Relaxed structures: Rb2K3AgO2Te

Biaxial strain was applied to Rb2K3AgO2Te in the (100) plane. Positive strain is tensile. Indices refer to the conventional cell of the ordered crystal (Pmm2). On the tetragonal axes of the simpler crystal in which Rb and K aren't told apart, (100) is of the type {100}. The atoms and the rest of the lattice relaxed, so that the only stress is the imposed one.

Rb2K3AgO2Te (Pmm2), relaxed in r2SCAN+D4:
{"group": "Pmm2", "cell": {"a": 5.353, "b": 5.504, "c": 9.564}, "sites": [["Ag", "1a", 0, 0, 0.5024], ["K", "1b", 0, 0.5, 0.7404], ["K", "1c", 0.5, 0, 0.2556], ["K", "1c", 0.5, 0, 0.742], ["O", "1a", 0, 0, 0.2924], ["O", "1a", 0, 0, 0.7119], ["Rb", "1a", 0, 0, 0.999], ["Rb", "1b", 0, 0.5, 0.2625], ["Te", "1d", 0.5, 0.5, 0.9938]]}

Rb2K3AgO2Te (Pmm2), +1% biaxial strain in the (100) plane, relaxed in r2SCAN:
{"group": "Pmm2", "cell": {"a": 5.343, "b": 5.579, "c": 9.684}, "sites": [["Ag", "1a", 0, 0, 0.5023], ["K", "1b", 0, 0.5, 0.7404], ["K", "1c", 0.5, 0, 0.2557], ["K", "1c", 0.5, 0, 0.742], ["O", "1a", 0, 0, 0.2941], ["O", "1a", 0, 0, 0.7101], ["Rb", "1a", 0, 0, 0.9985], ["Rb", "1b", 0, 0.5, 0.2631], ["Te", "1d", 0.5, 0.5, 0.9938]]}

Rb2K3AgO2Te (Pmm2), +1% biaxial strain in the (100) plane, relaxed in PBEsol:
{"group": "Pmm2", "cell": {"a": 5.306, "b": 5.536, "c": 9.583}, "sites": [["Ag", "1a", 0, 0, 0.5022], ["K", "1b", 0, 0.5, 0.7406], ["K", "1c", 0.5, 0, 0.2564], ["K", "1c", 0.5, 0, 0.7419], ["O", "1a", 0, 0, 0.2933], ["O", "1a", 0, 0, 0.7108], ["Rb", "1a", 0, 0, 0.9985], ["Rb", "1b", 0, 0.5, 0.262], ["Te", "1d", 0.5, 0.5, 0.9944]]}

Rb2K3AgO2Te (Pmm2), +2% biaxial strain in the (100) plane, relaxed in r2SCAN:
{"group": "Pmm2", "cell": {"a": 5.313, "b": 5.634, "c": 9.779}, "sites": [["Ag", "1a", 0, 0, 0.5023], ["K", "1b", 0, 0.5, 0.7403], ["K", "1c", 0.5, 0, 0.2559], ["K", "1c", 0.5, 0, 0.7419], ["O", "1a", 0, 0, 0.2956], ["O", "1a", 0, 0, 0.7086], ["Rb", "1a", 0, 0, 0.998], ["Rb", "1b", 0, 0.5, 0.2637], ["Te", "1d", 0.5, 0.5, 0.9938]]}

Rb2K3AgO2Te (Pmm2), +2% biaxial strain in the (100) plane, relaxed in PBEsol:
{"group": "Pmm2", "cell": {"a": 5.277, "b": 5.59, "c": 9.678}, "sites": [["Ag", "1a", 0, 0, 0.5022], ["K", "1b", 0, 0.5, 0.7405], ["K", "1c", 0.5, 0, 0.2567], ["K", "1c", 0.5, 0, 0.7416], ["O", "1a", 0, 0, 0.2949], ["O", "1a", 0, 0, 0.7093], ["Rb", "1a", 0, 0, 0.998], ["Rb", "1b", 0, 0.5, 0.2625], ["Te", "1d", 0.5, 0.5, 0.9943]]}

Rb2K3AgO2Te (Pmm2), +3% biaxial strain in the (100) plane, relaxed in r2SCAN:
{"group": "Pmm2", "cell": {"a": 5.285, "b": 5.689, "c": 9.875}, "sites": [["Ag", "1a", 0, 0, 0.5023], ["K", "1b", 0, 0.5, 0.7402], ["K", "1c", 0.5, 0, 0.2563], ["K", "1c", 0.5, 0, 0.7416], ["O", "1a", 0, 0, 0.2972], ["O", "1a", 0, 0, 0.7072], ["Rb", "1a", 0, 0, 0.9974], ["Rb", "1b", 0, 0.5, 0.2641], ["Te", "1d", 0.5, 0.5, 0.9937]]}

Rb2K3AgO2Te (Pmm2), +3% biaxial strain in the (100) plane, relaxed in PBEsol:
{"group": "Pmm2", "cell": {"a": 5.25, "b": 5.645, "c": 9.772}, "sites": [["Ag", "1a", 0, 0, 0.5023], ["K", "1b", 0, 0.5, 0.7405], ["K", "1c", 0.5, 0, 0.2572], ["K", "1c", 0.5, 0, 0.7411], ["O", "1a", 0, 0, 0.2966], ["O", "1a", 0, 0, 0.7079], ["Rb", "1a", 0, 0, 0.9973], ["Rb", "1b", 0, 0.5, 0.2629], ["Te", "1d", 0.5, 0.5, 0.9942]]}

Rb2K3AgO2Te (Pmm2), +3% biaxial strain in the (100) plane, relaxed in r2SCAN+D4:
{"group": "Pmm2", "cell": {"a": 5.265, "b": 5.669, "c": 9.851}, "sites": [["Ag", "1a", 0, 0, 0.5023], ["K", "1b", 0, 0.5, 0.7399], ["K", "1c", 0.5, 0, 0.2558], ["K", "1c", 0.5, 0, 0.742], ["O", "1a", 0, 0, 0.2969], ["O", "1a", 0, 0, 0.7075], ["Rb", "1a", 0, 0, 0.9975], ["Rb", "1b", 0, 0.5, 0.2645], ["Te", "1d", 0.5, 0.5, 0.9937]]}

Rb2K3AgO2Te (Pmm2), +3% biaxial strain in the (100) plane, other dimensions held, relaxed in r2SCAN:
{"group": "Pmm2", "cell": {"a": 5.374, "b": 5.689, "c": 9.875}, "sites": [["Ag", "1a", 0, 0, 0.5024], ["K", "1b", 0, 0.5, 0.741], ["K", "1c", 0.5, 0, 0.2575], ["K", "1c", 0.5, 0, 0.7407], ["O", "1a", 0, 0, 0.2971], ["O", "1a", 0, 0, 0.7075], ["Rb", "1a", 0, 0, 0.9973], ["Rb", "1b", 0, 0.5, 0.2628], ["Te", "1d", 0.5, 0.5, 0.9937]]}

Rb2K3AgO2Te (Pmm2), +3% biaxial strain in the (100) plane, other dimensions held, relaxed in PBEsol:
{"group": "Pmm2", "cell": {"a": 5.337, "b": 5.645, "c": 9.772}, "sites": [["Ag", "1a", 0, 0, 0.5024], ["K", "1b", 0, 0.5, 0.7412], ["K", "1c", 0.5, 0, 0.2583], ["K", "1c", 0.5, 0, 0.7403], ["O", "1a", 0, 0, 0.2965], ["O", "1a", 0, 0, 0.7081], ["Rb", "1a", 0, 0, 0.9973], ["Rb", "1b", 0, 0.5, 0.2617], ["Te", "1d", 0.5, 0.5, 0.9942]]}
